Relaxed structures: RhSb3

In RhSb3, every Rh atom was replaced by Fe, Co or Ni. Each began in the structure of RhSb3, and the atoms and the lattice relaxed within its symmetry.

FeSb3 (Im-3), spin-polarized, relaxed in PBE:
{"group": "Im-3", "cell": {"a": 9.183}, "sites": [["Fe", "8c", 0.25, 0.25, 0.25], ["Sb", "24g", 0, 0.3312, 0.1594]]}

FeSb3 (Im-3), spin-polarized, relaxed in r2SCAN:
{"group": "Im-3", "cell": {"a": 9.17}, "sites": [["Fe", "8c", 0.25, 0.25, 0.25], ["Sb", "24g", 0, 0.337, 0.1578]]}

NiSb3 (Im-3), relaxed in PBE:
{"group": "Im-3", "cell": {"a": 9.255}, "sites": [["Ni", "8c", 0.25, 0.25, 0.25], ["Sb", "24g", 0, 0.3371, 0.1591]]}

NiSb3 (Im-3), relaxed in r2SCAN:
{"group": "Im-3", "cell": {"a": 9.187}, "sites": [["Ni", "8c", 0.25, 0.25, 0.25], ["Sb", "24g", 0, 0.3373, 0.1585]]}

NiSb3 (Im-3), held on the lattice of RhSb3, relaxed in PBE:
{"group": "Im-3", "cell": {"a": 9.375}, "sites": [["Ni", "8c", 0.25, 0.25, 0.25], ["Sb", "24g", 0, 0.3376, 0.1592]]}

NiSb3 (Im-3), held on the lattice of RhSb3, relaxed in r2SCAN:
{"group": "Im-3", "cell": {"a": 9.311}, "sites": [["Ni", "8c", 0.25, 0.25, 0.25], ["Sb", "24g", 0, 0.3379, 0.1584]]}
